Relaxed structures: MoP

The outermost plane of P on both faces of a (11-20) film of MoP was replaced by C, N or Sb. The film has 12 atoms in its cell. They relaxed, at the in-plane lattice that an earlier step gave it.

A (11-20) film of MoP, about 10 Å thick, relaxed in PBE (VASP):
12
Lattice="3.1944 0 0 0 5.6188 0 0 0 21.1101" pbc="T T F"
P 1.597 0.874 6.359
Mo 0 2.68 6.758
Mo 0 0.063 8.112
P 1.597 3.802 8.114
P 1.597 0.97 9.731
Mo 0 2.85 9.748
Mo 0 0.04 11.362
P 1.597 3.779 11.379
P 1.597 0.992 12.996
Mo 0 2.872 12.998
Mo 0 5.489 14.352
P 1.597 3.683 14.751

A (11-20) film of MoP, about 10 Å thick, with C for the outermost P, relaxed in PBE (VASP):
12
Lattice="3.1944 0 0 0 5.6188 0 0 0 21.4048" pbc="T T F"
Mo 0 2.417 6.934
C 1.597 1.134 7.115
Mo 0 0.088 8.246
P 1.597 3.816 8.189
P 1.597 0.95 9.938
Mo 0 2.832 9.85
P 1.597 3.76 11.466
Mo 0 0.022 11.555
P 1.597 1.007 13.216
Mo 0 2.898 13.159
C 1.597 3.944 14.289
Mo 0 5.226 14.471

A (11-20) film of MoP, about 10 Å thick, with N for the outermost P, relaxed in PBE (VASP):
12
Lattice="3.1944 0 0 0 5.6188 0 0 0 21.4048" pbc="T T F"
Mo 0 2.346 6.979
N 1.597 1.188 7.063
Mo 0 0.137 8.249
P 1.597 3.856 8.175
Mo 0 2.797 9.829
P 1.597 0.914 9.961
P 1.597 3.723 11.443
Mo 0 5.606 11.576
P 1.597 1.046 13.229
Mo 0 2.946 13.156
N 1.597 3.998 14.342
Mo 0 5.156 14.426

A (11-20) film of MoP, about 10 Å thick, with Sb for the outermost P, relaxed in PBE (VASP):
12
Lattice="3.1944 0 0 0 5.6188 0 0 0 21.4048" pbc="T T F"
Sb 1.597 0.59 5.858
Mo 0 2.675 6.982
Mo 0 0.132 8.233
P 1.597 3.879 8.256
P 1.597 1.038 9.845
Mo 0 2.924 9.932
Mo 0 0.115 11.472
P 1.597 3.847 11.56
P 1.597 1.069 13.149
Mo 0 2.941 13.172
Mo 0 5.484 14.423
Sb 1.597 3.4 15.547
